YNi6P4 (P-6m2)

YNi6P4 was derived from ScNi6P4 (P-6m2) by replacing Sc by Y.

Structure relaxed by r2SCAN in our DFT code. Relaxed separately: PBEsol (our DFT code).

Computing times, on virtual CPUs of a shared AMD EPYC server
Method | k-points | One run
r2SCAN (our DFT code) | 5×5×8 | 62 s on 1 CPU
PBEsol (our DFT code) | 5×5×8 | 36 s on 1 CPU
r2SCAN-L (VASP) | 5×5×8 | not given
TPSS (VASP) | 5×5×8 | not given
HSE06 (our DFT code) | 5×5×8 | 76 s on 6 CPUs
PBEsol+DMFT (w2dynamics) | 12×8×8 | not given
One run is the wall time to compute the 11-atom cell from scratch, at fixed geometry with those k-points, plus any analysis of its bands, orbitals and charges, which differs between methods. DMFT's k-points and times are for primitive cells, which can have fewer atoms, and one run covers its bands and all the iterations of its loop.

The properties listed below are for a state with no moment on Ni. The formation energy's elemental references include orthorhombic P. The resistivity is only the part that phonons cause in a perfect, ordered crystal, by the Boltzmann equation with harmonic phonons and no thermal expansion. In tests, half of 74 compounds measured 1.1 to 2 times r2SCAN's value, or 1.2 to 2.1 times PBEsol's, in part from their defects. A quarter measured more, carbides often several times as much, and a few about a third less than was computed. The mean over directions is the inverse of the mean conductivity, and is near a polycrystal's value.

data_YNi6P4
_symmetry_space_group_name_H-M 'P-6m2'
_symmetry_Int_Tables_number 187
_cell_length_a 6.564
_cell_length_b 6.564
_cell_length_c 3.595
_cell_angle_alpha 90
_cell_angle_beta 90
_cell_angle_gamma 120
loop_
_atom_site_label
_atom_site_fract_x
_atom_site_fract_y
_atom_site_fract_z
P1 0 0 0
P2 0.0451 0.5226 0.5
Y1 0.6667 0.3333 0
Ni1 0.2035 0.4071 0
Ni2 0.2604 0.1302 0.5

Property | r2SCAN | PBEsol
Formation energy (eV/atom) | −0.718 | −0.790
Volume per atom (Å³) | 12.19 | 11.98
Resistivity from phonons at 300 K (mean over directions), in μΩ cm | 34.2 | 29.5
Bulk modulus (GPa) | n/a | 193

It has no band gap in r2SCAN, and the states at the Fermi level are mainly Ni d. It has none in HSE06 either. Dynamical mean-field theory (PBEsol+DMFT in w2dynamics; U = 8.5 eV and J = 0.93 eV on Ni d; a static U of 2 eV on P p) describes the paramagnet at 600 K. Such results depend on U and J, and some true Mott insulators stay metals. The paramagnet is a Fermi liquid. It has a mass enhancement of 1.2 and no large unscreened d moment.

At 0 K, r2SCAN finds no imaginary vibration in a supercell of 176 atoms.